Fe2Co3Pt2Ni (I-4m2)

The starting structure is that of CoFe (Pm-3m), with 1/4 of the Co replaced by Ni and 1/2 of the Fe replaced by Pt in one ordered arrangement.

PBEsol: plane-wave DFT, gave the structure
HSE06: hybrid DFT, at the PBEsol geometry
PET-OMat-S: machine-learned potential, relaxed for itself

Computing times, on virtual CPUs of a shared AMD EPYC server
Method | k-points | One run
PBEsol | 10×10×10 | 2.8 min on 1 CPU
r2SCAN | 10×10×10 | 3.3 min on 1 CPU
HSE06 | 8×8×8 | 1.7 min on 16 CPUs
HSE12 | 8×8×8 | 2.1 min on 16 CPUs
PET-OMat-S | n/a | under 1 s on 1 CPU
PBEsol+DMFT (w2dynamics) | 10×10×10 | not given
One run is the wall time to compute the 8-atom cell from scratch, at fixed geometry with those k-points, plus any analysis of its bands, orbitals and charges, which differs between methods. DMFT's k-points and times are for primitive cells, which can have fewer atoms, and one run covers its bands and all the iterations of its loop.

HSE06 tends to make a metal's bands too wide and its moments too large, so a GGA is often nearer to measurement. The density of states is a broadened average over interpolated bands, and can be 20% or more from the value at the Fermi level itself. Bulk Fe2Co3Pt2Ni was computed with parallel spins. At its relaxed geometry under PBEsol, the lower of two antiparallel starts ends about 45 meV per magnetic atom higher, and no other order was tried.

The crystal is tetragonal (I-4m2). Its primitive cell in extended XYZ format, in Å:
8
Lattice="0 -3.644 0 -3.644 0 0 1.822 -1.822 -7.1909" pbc="T T T"
Fe 0 -3.644 -5.423
Fe -1.822 -1.822 -1.768
Co 0 -1.822 -3.595
Co -1.822 -3.644 -7.188
Co -1.822 -3.644 -0.003
Ni -1.822 -3.644 -3.595
Pt -1.822 -1.822 -5.379
Pt 0 -3.644 -1.811

Formation energy (eV/atom): PBEsol gives −0.094, PET-OMat-S gives −0.115
Spin moment per atom (μB): PBEsol gives 1.49, HSE06 gives 1.66
Volume per atom (Å³): PBEsol gives 11.94, PET-OMat-S gives 12.39
Bulk modulus (GPa): PET-OMat-S gives 152
Density of states at E_F (states/eV per atom): PBEsol gives 0.98, HSE06 gives 0.42

It has no band gap in PBEsol. It has none in HSE06 or HSE12 either. The force field EAM has no result, as it relaxes the crystal to another structure. Dynamical mean-field theory (PBEsol+DMFT in w2dynamics; U = 7.3 eV and J = 0.88 eV on Co d; U = 6.6 eV and J = 0.82 eV on Fe d; U = 8.5 eV and J = 0.93 eV on Ni d) describes the paramagnet at 600 K. Such results depend on U and J. The paramagnet is a bad metal, in which d electrons of Fe scatter too strongly to form quasiparticles, so it has no mass enhancement. It has unscreened d moments of up to 2.4 μB.

At 0 K, PET-OMat-S finds no imaginary vibration in a supercell of 32 atoms.